Relaxed structures: MgPtIn

In MgPtIn, every Pt atom was replaced by Ni or Cu. Each began in the structure of MgPtIn, and the atoms and the lattice relaxed within its symmetry.

MgPtIn (I4mm), relaxed in rMS-RPBEl (VASP):
{"group": "I4mm", "cell": {"a": 3.484, "c": 8.902}, "sites": [["In", "2a", 0, 0, 0.3157], ["Mg", "2a", 0, 0, 0.9995], ["Pt", "2a", 0, 0, 0.6505]]}

MgPtIn (I4mm), relaxed in WC (SIESTA):
{"group": "I4mm", "cell": {"a": 3.474, "c": 8.937}, "sites": [["In", "2a", 0, 0, 0.3165], ["Mg", "2a", 0, 0, 0.0003], ["Pt", "2a", 0, 0, 0.6489]]}

MgNiIn (I4mm), relaxed in PBEsol (our DFT code):
{"group": "I4mm", "cell": {"a": 3.237, "c": 9.412}, "sites": [["In", "2a", 0, 0, 0.3044], ["Mg", "2a", 0, 0, 0.006], ["Ni", "2a", 0, 0, 0.6553]]}

MgNiIn (I4mm), relaxed in rMS-RPBEl (VASP):
{"group": "I4mm", "cell": {"a": 3.267, "c": 9.546}, "sites": [["In", "2a", 0, 0, 0.3031], ["Mg", "2a", 0, 0, 0.0056], ["Ni", "2a", 0, 0, 0.6569]]}

MgNiIn (I4mm), relaxed in WC (SIESTA):
{"group": "I4mm", "cell": {"a": 3.237, "c": 9.465}, "sites": [["In", "2a", 0, 0, 0.3052], ["Mg", "2a", 0, 0, 0.0066], ["Ni", "2a", 0, 0, 0.6539]]}

MgCuIn (I4mm), relaxed in PBEsol (our DFT code):
{"group": "I4mm", "cell": {"a": 3.516, "c": 8.62}, "sites": [["Cu", "2a", 0, 0, 0.6548], ["In", "2a", 0, 0, 0.3152], ["Mg", "2a", 0, 0, 0.9957]]}

MgCuIn (I4mm), relaxed in rMS-RPBEl (VASP):
{"group": "I4mm", "cell": {"a": 3.544, "c": 8.757}, "sites": [["Cu", "2a", 0, 0, 0.654], ["In", "2a", 0, 0, 0.3151], ["Mg", "2a", 0, 0, 0.9966]]}

MgCuIn (I4mm), relaxed in WC (SIESTA):
{"group": "I4mm", "cell": {"a": 3.513, "c": 8.718}, "sites": [["Cu", "2a", 0, 0, 0.6541], ["In", "2a", 0, 0, 0.3149], ["Mg", "2a", 0, 0, 0.9967]]}

MgNiIn (I4mm), held on the lattice of MgPtIn, relaxed in r2SCAN (our DFT code):
{"group": "I4mm", "cell": {"a": 3.477, "c": 8.875}, "sites": [["In", "2a", 0, 0, 0.3109], ["Mg", "2a", 0, 0, 0.9991], ["Ni", "2a", 0, 0, 0.6557]]}

MgNiIn (I4mm), held on the lattice of MgPtIn, relaxed in PBEsol (our DFT code):
{"group": "I4mm", "cell": {"a": 3.463, "c": 8.831}, "sites": [["In", "2a", 0, 0, 0.3106], ["Mg", "2a", 0, 0, 0.9989], ["Ni", "2a", 0, 0, 0.6562]]}

MgNiIn (I4mm), held on the lattice of MgPtIn, relaxed in rMS-RPBEl (VASP):
{"group": "I4mm", "cell": {"a": 3.484, "c": 8.906}, "sites": [["In", "2a", 0, 0, 0.3095], ["Mg", "2a", 0, 0, 0.998], ["Ni", "2a", 0, 0, 0.6582]]}

MgNiIn (I4mm), held on the lattice of MgPtIn, relaxed in WC (SIESTA):
{"group": "I4mm", "cell": {"a": 3.473, "c": 8.937}, "sites": [["In", "2a", 0, 0, 0.3105], ["Mg", "2a", 0, 0, 0.9999], ["Ni", "2a", 0, 0, 0.6553]]}
